Relaxed structures: LaSe

One point defect at a time was put into LaSe: Se vacancy; La vacancy; La interstitial. The perfect cell has 32 atoms. Its lattice was held, and the atoms relaxed.

A neutral Se vacancy in LaSe (Fm-3m), 32-atom cell, relaxed in r2SCAN (VASP):
{"group": "Im-3m", "cell": {"a": 12.205}, "sites": [["La", "8c", 0.25, 0.25, 0.25], ["La", "12d", 0, 0.25, 0.5], ["La", "12e", 0, 0, 0.2512], ["Se", "6b", 0, 0, 0.5], ["Se", "24h", 0, 0.2498, 0.2498]]}

A neutral La vacancy in LaSe (Fm-3m), 32-atom cell, relaxed in r2SCAN (VASP):
{"group": "Im-3m", "cell": {"a": 12.205}, "sites": [["La", "6b", 0, 0, 0.5], ["La", "24h", 0, 0.2495, 0.2495], ["Se", "8c", 0.25, 0.25, 0.25], ["Se", "12d", 0, 0.25, 0.5], ["Se", "12e", 0, 0, 0.2489]]}

A neutral La interstitial in LaSe (Fm-3m), 32-atom cell, relaxed in r2SCAN (VASP):
{"group": "I-43m", "cell": {"a": 12.205}, "sites": [["La", "2a", 0, 0, 0], ["La", "8c", 0.1421, 0.1421, 0.8579], ["La", "24g", 0.124, 0.3738, 0.6262], ["Se", "8c", 0.1335, 0.1335, 0.1335], ["Se", "24g", 0.1192, 0.3765, 0.3765]]}
